Relaxed structures: Ba2SrTi3O9

Biaxial strain was applied to Ba2SrTi3O9 in the (001) plane. Positive strain is tensile. Indices refer to the conventional cell of the ordered crystal (Cm). On the hexagonal axes of the simpler crystal in which Ti and Sr aren't told apart, (001) is of the type {0001}. The atoms and the rest of the lattice relaxed, so that the only stress is the imposed one.

Ba2SrTi3O9 (P3m1), -1.5% biaxial strain in the (001) plane, relaxed in PBE (VASP) (doubtful: the cells may differ in a second way, such as a distortion that only some of them made, so their differences needn't come from the stated change):
{"group": "Cm", "cell": {"a": 9.787, "b": 5.602, "c": 7.005, "beta": 90.2}, "sites": [["Ba", "2a", 0.1391, 0.5, 0.1447], ["Ba", "2a", 0.3056, 0, 0.811], ["O", "2a", 0.1472, 0, 0.1466], ["O", "2a", 0.3169, 0.5, 0.8068], ["O", "2a", 0.4819, 0, 0.4744], ["O", "4b", 0.0629, 0.2507, 0.8007], ["O", "4b", 0.2331, 0.2496, 0.4728], ["O", "4b", 0.3977, 0.2546, 0.1414], ["Sr", "2a", 0.4677, 0.5, 0.4814], ["Ti", "2a", 0.1311, 0.5, 0.646], ["Ti", "2a", 0.2982, 0, 0.3168], ["Ti", "2a", 0.4648, 0.5, 0.9827]]}

Ba2SrTi3O9 (P3m1), -0.75% biaxial strain in the (001) plane, relaxed in PBE (VASP):
{"group": "Cm", "cell": {"a": 9.859, "b": 5.644, "c": 7.021, "beta": 90.71}, "sites": [["Ba", "2a", 0.1415, 0.5, 0.8632], ["Ba", "2a", 0.3084, 0, 0.1978], ["O", "2a", 0.145, 0, 0.8425], ["O", "2a", 0.3147, 0.5, 0.1844], ["O", "2a", 0.4802, 0, 0.5155], ["O", "4b", 0.0588, 0.2467, 0.1839], ["O", "4b", 0.2265, 0.2529, 0.5152], ["O", "4b", 0.3929, 0.2499, 0.844], ["Sr", "2a", 0.473, 0.5, 0.5401], ["Ti", "2a", 0.1403, 0.5, 0.3777], ["Ti", "2a", 0.3068, 0, 0.707], ["Ti", "2a", 0.4738, 0.5, 0.0455]]}

Ba2SrTi3O9 (P3m1), +0.75% biaxial strain in the (001) plane, relaxed in PBE (VASP) (doubtful: the cells may differ in a second way, such as a distortion that only some of them made, so their differences needn't come from the stated change):
{"group": "Cm", "cell": {"a": 10.011, "b": 5.73, "c": 6.954, "beta": 90.05}, "sites": [["Ba", "2a", 0.1373, 0.5, 0.1445], ["Ba", "2a", 0.3037, 0, 0.8113], ["O", "2a", 0.1497, 0, 0.1477], ["O", "2a", 0.32, 0.5, 0.8075], ["O", "2a", 0.4839, 0, 0.4751], ["O", "4b", 0.0648, 0.253, 0.8001], ["O", "4b", 0.2354, 0.2484, 0.472], ["O", "4b", 0.3995, 0.2568, 0.1409], ["Sr", "2a", 0.4628, 0.5, 0.481], ["Ti", "2a", 0.127, 0.5, 0.646], ["Ti", "2a", 0.2945, 0, 0.3174], ["Ti", "2a", 0.4615, 0.5, 0.9833]]}

Ba2SrTi3O9 (P3m1), +1.5% biaxial strain in the (001) plane, relaxed in PBE (VASP) (doubtful: the cells may differ in a second way, such as a distortion that only some of them made, so their differences needn't come from the stated change):
{"group": "Cm", "cell": {"a": 10.084, "b": 5.772, "c": 6.942, "beta": 90.0}, "sites": [["Ba", "2a", 0.1365, 0.5, 0.8556], ["Ba", "2a", 0.303, 0, 0.1886], ["O", "2a", 0.1505, 0, 0.852], ["O", "2a", 0.3211, 0.5, 0.1925], ["O", "2a", 0.4845, 0, 0.5246], ["O", "4b", 0.0655, 0.2539, 0.2], ["O", "4b", 0.2362, 0.2479, 0.5282], ["O", "4b", 0.4001, 0.2576, 0.8592], ["Sr", "2a", 0.4608, 0.5, 0.5194], ["Ti", "2a", 0.1259, 0.5, 0.3538], ["Ti", "2a", 0.2934, 0, 0.6822], ["Ti", "2a", 0.4607, 0.5, 0.0164]]}

Ba2SrTi3O9 (P3m1), +1.5% biaxial strain in the (001) plane, other dimensions held, relaxed in PBE (VASP) (doubtful: the cells may differ in a second way, such as a distortion that only some of them made, so their differences needn't come from the stated change):
{"group": "Cm", "cell": {"a": 10.085, "b": 5.772, "c": 6.969, "beta": 90.03}, "sites": [["Ba", "2a", 0.1364, 0.5, 0.1446], ["Ba", "2a", 0.3028, 0, 0.8115], ["O", "2a", 0.1508, 0, 0.1479], ["O", "2a", 0.3213, 0.5, 0.8077], ["O", "2a", 0.4847, 0, 0.4754], ["O", "4b", 0.0656, 0.2542, 0.7996], ["O", "4b", 0.2363, 0.2477, 0.4715], ["O", "4b", 0.4002, 0.2577, 0.1404], ["Sr", "2a", 0.4606, 0.5, 0.4813], ["Ti", "2a", 0.1256, 0.5, 0.6465], ["Ti", "2a", 0.2931, 0, 0.3181], ["Ti", "2a", 0.4604, 0.5, 0.984]]}
